Relaxed structures: Al2PAs

Biaxial strain was applied to Al2PAs in the (0001) plane. Positive strain is tensile. Indices refer to the conventional cell of the ordered crystal (R-3m). On the cubic axes of the simpler crystal in which P and As aren't told apart, (0001) is of the type {111}. The atoms and the rest of the lattice relaxed, so that the only stress is the imposed one.

Al2PAs (R-3m), relaxed in revTPSS (VASP):
{"group": "R-3m", "cell": {"a": 3.613, "c": 36.155}, "sites": [["Al", "3a", 0, 0, 0], ["Al", "3b", 0, 0, 0.5], ["Al", "6c", 0, 0, 0.2545], ["As", "6c", 0, 0, 0.1236], ["P", "6c", 0, 0, 0.3737]]}

Al2PAs (R-3m), relaxed in r2SCAN-L (VASP):
{"group": "R-3m", "cell": {"a": 3.621, "c": 36.116}, "sites": [["Al", "3a", 0, 0, 0], ["Al", "3b", 0, 0, 0.5], ["Al", "6c", 0, 0, 0.2544], ["As", "6c", 0, 0, 0.1238], ["P", "6c", 0, 0, 0.3738]]}

Al2PAs (R-3m), +0.8% biaxial strain in the (0001) plane, relaxed in r2SCAN (our DFT code):
{"group": "R-3m", "cell": {"a": 3.655, "c": 35.834}, "sites": [["Al", "3a", 0, 0, 0], ["Al", "3b", 0, 0, 0.5], ["Al", "6c", 0, 0, 0.254], ["As", "6c", 0, 0, 0.1239], ["P", "6c", 0, 0, 0.3738]]}

Al2PAs (R-3m), +0.8% biaxial strain in the (0001) plane, relaxed in PBEsol (our DFT code):
{"group": "R-3m", "cell": {"a": 3.639, "c": 35.802}, "sites": [["Al", "3a", 0, 0, 0], ["Al", "3b", 0, 0, 0.5], ["Al", "6c", 0, 0, 0.2544], ["As", "6c", 0, 0, 0.1237], ["P", "6c", 0, 0, 0.3737]]}

Al2PAs (R-3m), +0.8% biaxial strain in the (0001) plane, relaxed in revTPSS (VASP):
{"group": "R-3m", "cell": {"a": 3.642, "c": 35.85}, "sites": [["Al", "3a", 0, 0, 0], ["Al", "3b", 0, 0, 0.5], ["Al", "6c", 0, 0, 0.2543], ["As", "6c", 0, 0, 0.1237], ["P", "6c", 0, 0, 0.3737]]}

Al2PAs (R-3m), +0.8% biaxial strain in the (0001) plane, relaxed in r2SCAN-L (VASP):
{"group": "R-3m", "cell": {"a": 3.649, "c": 35.878}, "sites": [["Al", "3a", 0, 0, 0], ["Al", "3b", 0, 0, 0.5], ["Al", "6c", 0, 0, 0.2543], ["As", "6c", 0, 0, 0.1238], ["P", "6c", 0, 0, 0.3738]]}

Al2PAs (R-3m), +0.8% biaxial strain in the (0001) plane, relaxed in HSE06 (our DFT code):
{"group": "R-3m", "cell": {"a": 3.645, "c": 35.886}, "sites": [["Al", "3a", 0, 0, 0], ["Al", "3b", 0, 0, 0.5], ["Al", "6c", 0, 0, 0.2544], ["As", "6c", 0, 0, 0.1238], ["P", "6c", 0, 0, 0.3737]]}

Al2PAs (R-3m), +1.6% biaxial strain in the (0001) plane, relaxed in r2SCAN (our DFT code):
{"group": "R-3m", "cell": {"a": 3.684, "c": 35.597}, "sites": [["Al", "3a", 0, 0, 0], ["Al", "3b", 0, 0, 0.5], ["Al", "6c", 0, 0, 0.2538], ["As", "6c", 0, 0, 0.1239], ["P", "6c", 0, 0, 0.3739]]}

Al2PAs (R-3m), +1.6% biaxial strain in the (0001) plane, relaxed in PBEsol (our DFT code):
{"group": "R-3m", "cell": {"a": 3.668, "c": 35.506}, "sites": [["Al", "3a", 0, 0, 0], ["Al", "3b", 0, 0, 0.5], ["Al", "6c", 0, 0, 0.2542], ["As", "6c", 0, 0, 0.1237], ["P", "6c", 0, 0, 0.3737]]}

Al2PAs (R-3m), +1.6% biaxial strain in the (0001) plane, relaxed in revTPSS (VASP):
{"group": "R-3m", "cell": {"a": 3.671, "c": 35.555}, "sites": [["Al", "3a", 0, 0, 0], ["Al", "3b", 0, 0, 0.5], ["Al", "6c", 0, 0, 0.254], ["As", "6c", 0, 0, 0.1238], ["P", "6c", 0, 0, 0.3738]]}

Al2PAs (R-3m), +1.6% biaxial strain in the (0001) plane, relaxed in r2SCAN-L (VASP):
{"group": "R-3m", "cell": {"a": 3.678, "c": 35.644}, "sites": [["Al", "3a", 0, 0, 0], ["Al", "3b", 0, 0, 0.5], ["Al", "6c", 0, 0, 0.2541], ["As", "6c", 0, 0, 0.1238], ["P", "6c", 0, 0, 0.3738]]}

Al2PAs (R-3m), +1.6% biaxial strain in the (0001) plane, relaxed in HSE06 (our DFT code):
{"group": "R-3m", "cell": {"a": 3.673, "c": 35.629}, "sites": [["Al", "3a", 0, 0, 0], ["Al", "3b", 0, 0, 0.5], ["Al", "6c", 0, 0, 0.2542], ["As", "6c", 0, 0, 0.1238], ["P", "6c", 0, 0, 0.3738]]}

Al2PAs (R-3m), +2.4% biaxial strain in the (0001) plane, relaxed in r2SCAN (our DFT code):
{"group": "R-3m", "cell": {"a": 3.713, "c": 35.392}, "sites": [["Al", "3a", 0, 0, 0], ["Al", "3b", 0, 0, 0.5], ["Al", "6c", 0, 0, 0.2536], ["As", "6c", 0, 0, 0.1239], ["P", "6c", 0, 0, 0.3739]]}

Al2PAs (R-3m), +2.4% biaxial strain in the (0001) plane, relaxed in PBEsol (our DFT code):
{"group": "R-3m", "cell": {"a": 3.696, "c": 35.235}, "sites": [["Al", "3a", 0, 0, 0], ["Al", "3b", 0, 0, 0.5], ["Al", "6c", 0, 0, 0.2541], ["As", "6c", 0, 0, 0.1238], ["P", "6c", 0, 0, 0.3737]]}

Al2PAs (R-3m), +2.4% biaxial strain in the (0001) plane, relaxed in revTPSS (VASP):
{"group": "R-3m", "cell": {"a": 3.7, "c": 35.299}, "sites": [["Al", "3a", 0, 0, 0], ["Al", "3b", 0, 0, 0.5], ["Al", "6c", 0, 0, 0.2539], ["As", "6c", 0, 0, 0.1238], ["P", "6c", 0, 0, 0.3738]]}

Al2PAs (R-3m), +2.4% biaxial strain in the (0001) plane, relaxed in r2SCAN-L (VASP):
{"group": "R-3m", "cell": {"a": 3.707, "c": 35.422}, "sites": [["Al", "3a", 0, 0, 0], ["Al", "3b", 0, 0, 0.5], ["Al", "6c", 0, 0, 0.254], ["As", "6c", 0, 0, 0.1238], ["P", "6c", 0, 0, 0.3738]]}

Al2PAs (R-3m), +2.4% biaxial strain in the (0001) plane, relaxed in HSE06 (our DFT code):
{"group": "R-3m", "cell": {"a": 3.702, "c": 35.356}, "sites": [["Al", "3a", 0, 0, 0], ["Al", "3b", 0, 0, 0.5], ["Al", "6c", 0, 0, 0.254], ["As", "6c", 0, 0, 0.1239], ["P", "6c", 0, 0, 0.3738]]}

Al2PAs (R-3m), +2.4% biaxial strain in the (0001) plane, relaxed in LDA (CP2K):
{"group": "R-3m", "cell": {"a": 3.676, "c": 35.037}, "sites": [["Al", "3a", 0, 0, 0], ["Al", "3b", 0, 0, 0.5], ["Al", "6c", 0, 0, 0.254], ["As", "6c", 0, 0, 0.1239], ["P", "6c", 0, 0, 0.3738]]}

Al2PAs (R-3m), +2.4% biaxial strain in the (0001) plane, other dimensions held, relaxed in r2SCAN (our DFT code):
{"group": "R-3m", "cell": {"a": 3.713, "c": 36.07}, "sites": [["Al", "3a", 0, 0, 0], ["Al", "3b", 0, 0, 0.5], ["Al", "6c", 0, 0, 0.254], ["As", "6c", 0, 0, 0.1239], ["P", "6c", 0, 0, 0.3739]]}

Al2PAs (R-3m), +2.4% biaxial strain in the (0001) plane, other dimensions held, relaxed in PBEsol (our DFT code):
{"group": "R-3m", "cell": {"a": 3.696, "c": 36.125}, "sites": [["Al", "3a", 0, 0, 0], ["Al", "3b", 0, 0, 0.5], ["Al", "6c", 0, 0, 0.2545], ["As", "6c", 0, 0, 0.1237], ["P", "6c", 0, 0, 0.3737]]}

Al2PAs (R-3m), +2.4% biaxial strain in the (0001) plane, other dimensions held, relaxed in revTPSS (VASP):
{"group": "R-3m", "cell": {"a": 3.7, "c": 36.153}, "sites": [["Al", "3a", 0, 0, 0], ["Al", "3b", 0, 0, 0.5], ["Al", "6c", 0, 0, 0.2543], ["As", "6c", 0, 0, 0.1238], ["P", "6c", 0, 0, 0.3738]]}

Al2PAs (R-3m), +2.4% biaxial strain in the (0001) plane, other dimensions held, relaxed in r2SCAN-L (VASP):
{"group": "R-3m", "cell": {"a": 3.707, "c": 36.117}, "sites": [["Al", "3a", 0, 0, 0], ["Al", "3b", 0, 0, 0.5], ["Al", "6c", 0, 0, 0.2543], ["As", "6c", 0, 0, 0.1239], ["P", "6c", 0, 0, 0.3738]]}

Al2PAs (R-3m), +2.4% biaxial strain in the (0001) plane, other dimensions held, relaxed in HSE06 (our DFT code):
{"group": "R-3m", "cell": {"a": 3.702, "c": 36.086}, "sites": [["Al", "3a", 0, 0, 0], ["Al", "3b", 0, 0, 0.5], ["Al", "6c", 0, 0, 0.2545], ["As", "6c", 0, 0, 0.1239], ["P", "6c", 0, 0, 0.3738]]}
